Monoclinic YScBN3 from first principles

YScBN3 was built from YScAlN3 (Pm; itself made from ScN by substitution) by replacing Al by B.

How was it computed?
The geometry is from r2SCAN (VASP, 520 eV cutoff) under symmetry constraints. Values from PBE (VASP) follow a separate relaxation.

Computing times, on virtual CPUs of a shared server
Method | k-points | One run
r2SCAN (VASP) | 5×9×4 | not given
PBE (VASP) | 5×9×4 | not given
TPSS (Quantum ESPRESSO) | 5×9×4 | 4 min on 16 CPUs
One run is the wall time to compute the 12-atom cell from scratch, at fixed geometry with those k-points, plus any analysis of its bands, orbitals and charges, which differs between methods.

An atom moved by 1.6 Å as the cell relaxed, so its bonds may not be those that it was built with. The cell's proportions changed by 29% as it relaxed. A machine-learned potential finds that this structure, once disturbed, distorts and gains at least 227 meV per atom. In r2SCAN, the conduction edge lies off the points of symmetry and was only roughly located, which at times puts the electron mass 10% or more off.

Where are the atoms?
data_YScBN3
_symmetry_space_group_name_H-M 'Pm'
_symmetry_Int_Tables_number 6
_cell_length_a 5.793
_cell_length_b 2.996
_cell_length_c 9.148
_cell_angle_alpha 90
_cell_angle_beta 102.99
_cell_angle_gamma 90
loop_
_atom_site_label
_atom_site_fract_x
_atom_site_fract_y
_atom_site_fract_z
N1 0.2945 0 0.9029
N2 0.9977 0 0.5699
N3 0.7688 0 0.1405
N4 0.9105 0.5 0.8462
N5 0.4177 0.5 0.5391
N6 0.1635 0.5 0.1835
B1 0.0426 0 0.8849
B2 0.9116 0.5 0.141
Sc1 0.441 0.5 0.0674
Sc2 0.1905 0.5 0.693
Y1 0.6822 0 0.6517
Y2 0.1794 0 0.3798

What is known of its stability?
At 0 K, the machine-learned potential MACE-MPA-0 finds it unstable, with imaginary vibration at the zone centre (down to 411i cm⁻¹).

What does the calculation predict?
Property | r2SCAN | PBE
Band gap (eV) | 1.28 | 0.88
Formation energy (eV/atom) | −1.205 | −0.998
Volume per atom (Å³) | 12.89 | 13.05
Harmonic-mean electron mass (m_e) | 0.692 | 0.686

In r2SCAN the gap is indirect; the valence edge is mainly N p; the conduction edge is mainly Y d and Sc d.